Magnetic moments of PbFePO5 (C2/m)

The starting structure is that of PbBiAsO5 (C2/m), with Bi replaced by Fe, and As replaced by P.

VASP relaxed the atoms and the lattice in PBE+U, with PBE PAW potentials (O, P, Fe_pv, Pb_d), a 520 eV cutoff, Gaussian smearing of 0.05 eV, U = 5.3 eV on Fe d and 5×5×3 k-points along the computed cell's own vectors. r2SCAN was run once at that geometry, with no U, from the same starting spins. The spins are collinear and spin–orbit coupling is left out, so no moment has an orbital part. An atom's moment is the part within a sphere round it, so the atoms' moments needn't add up to the cell's. In a test, such moments on V to Ni lay typically 0.2 to 0.4 μB from measured ordered moments. In a test, a search of spin orders like the one below ended with antiparallel spins for three in four known antiferromagnets, and with parallel ones for seven in eight ferromagnets.

Computing times, on virtual CPUs of a shared Intel Xeon server
Method | k-points | Work | Runs | Total CPU time
PBE+U (VASP) | 5×5×3 | 1 cell of 16 atoms, relaxed | 6 | 47 min
r2SCAN (VASP) | 5×5×3 | 1 cell of 16 atoms, fixed geometry | 1 | 22 min
A total includes any relaxation, mostly from another method's geometry, and further runs for band edges, spin states, other properties or references, whose cells and meshes can differ.

The atoms moved far, or the cell changed much in shape, as it relaxed. So its bonds may not be those of the starting structure. The PBE+U formation energy is against the pure elements, each relaxed by the same method but with no U on Fe. It includes the fitted corrections of Wang et al. (2021) that the Materials Project uses: −0.687 eV for each O and −2.256 eV for each Fe. In a test on known compounds, such values lay typically 0.05 eV per atom from measured enthalpies, and over 0.18 in one case of ten. It doesn't show whether the crystal is stable against other compounds.

Property | Method and value
Net spin moment of the 16-atom cell | PBE+U gives 0.00 μB, r2SCAN gives 0.00 μB
Formation energy | PBE+U gives −2.052 eV/atom
Volume | PBE+U gives 13.13 Å³ per atom

In PBE+U the state given has antiparallel spins that cancel, and a gap at the computed k-points. Its spins started with sizes of 5 μB on Fe. The crystal was first relaxed from a start with parallel spins, and one other pattern of signs was then tried at that geometry. That lay 3 meV per atom of Fe below the first state, so it was relaxed in its turn and is the one given. The first had parallel spins, with a net moment of 10.00 μB for this cell. So small a difference leaves the true order open. The relaxation kept the symmetry of the atoms and their starting spins. Any distortions of under 0.02 Å were then averaged out.

The crystal is monoclinic (C2/m). Its 16-atom cell in fractional coordinates:
a, b, c = 6.044, 6.044, 7.35 Å; α, β, γ = 101.06°, 101.06°, 53.23°
O 0.8135 0.8135 0.7169
O 0.1473 0.6256 0.2935
O 0.1865 0.1865 0.2831
O 0.3639 0.3639 0.5812
O 0.3744 0.8527 0.7065
O 0.6256 0.1473 0.2935
O 0.2276 0.7724 0
O 0.7724 0.2276 0
O 0.6361 0.6361 0.4188
O 0.8527 0.3744 0.7065
P 0.334 0.334 0.3696
P 0.666 0.666 0.6304
Fe 0.0011 0.0011 0.79
Fe 0.9989 0.9989 0.21
Pb 0.6729 0.6729 0.123
Pb 0.3271 0.3271 0.877

Spin moments in μB, in the same order of atoms:
PBE+U: 0.08 −0.06 −0.08 −0.01 0.06 −0.06 0.00 0.00 0.01 0.06 −0.02 0.02 4.26 −4.26 0.00 0.00
r2SCAN: 0.11 −0.08 −0.11 −0.02 0.08 −0.08 0.00 0.00 0.02 0.08 −0.02 0.02 4.09 −4.09 0.00 0.00